Mg2Sc2Ag3 (R-3m)

Mg2Sc2Ag3 was built from Mg2Sc2Pt3 (R-3m) by replacing Pt by Ag.

How was it computed?
Our DFT code relaxed the cell in r2SCAN, with our DFT code's soft PAW datasets, plane waves to 500 eV, Gaussian smearing of 0.1 eV. A copy was also relaxed with PBEsol (our DFT code).

Computing times, on virtual CPUs of a shared AMD EPYC server
Method | k-points | One run
r2SCAN (our DFT code) | 10×10×10 | 1.8 min on 1 CPU
PBEsol (our DFT code) | 10×10×10 | 74 s on 1 CPU
rSCAN (VASP) | 10×10×10 | not given
OFR2 (VASP) | 10×10×10 | not given
HSE06 (our DFT code) | 8×8×8 | 52 s on 12 CPUs
HSE12 (our DFT code) | 8×8×8 | 45 s on 12 CPUs
One run is the wall time to compute the 7-atom cell from scratch, at fixed geometry with those k-points, plus any analysis of its bands, orbitals and charges, which differs between methods.

The resistivity is only the part that phonons cause in a perfect, ordered crystal, by the Boltzmann equation with harmonic phonons and no thermal expansion. In tests, half of 74 compounds measured 1.1 to 2 times r2SCAN's value, or 1.2 to 2.1 times PBEsol's, in part from their defects. A quarter measured more, carbides often several times as much, and a few about a third less than was computed. The mean over directions is the inverse of the mean conductivity, and is near a polycrystal's value.

Where are the atoms?
The crystal is trigonal (R-3m). Its primitive cell in extended XYZ format, in Å:
7
Lattice="-2.4129 4.1793 0 2.4129 4.1793 0 -2.4129 -1.3931 -7.1227" pbc="T T T"
Mg 0 2.786 -4.31
Mg -2.413 4.179 -2.813
Sc -2.413 1.393 -5.927
Sc 0 5.572 -1.196
Ag 0 0 0
Ag 0 2.786 -1.624
Ag -2.413 4.179 -5.499

What does the calculation predict?
Formation energy (eV/atom): r2SCAN gives −0.174, PBEsol gives −0.200
Volume per atom (Å³): r2SCAN gives 20.52, PBEsol gives 20.06
Resistivity from phonons at 300 K (mean over directions), in μΩ cm: r2SCAN gives 27.9, PBEsol gives 28.0
Bulk modulus (GPa): PBEsol gives 66

It has no band gap in r2SCAN. It has none in HSE06 or HSE12 either.

What is known of its stability?
At 0 K, r2SCAN finds no imaginary vibration in a supercell of 448 atoms.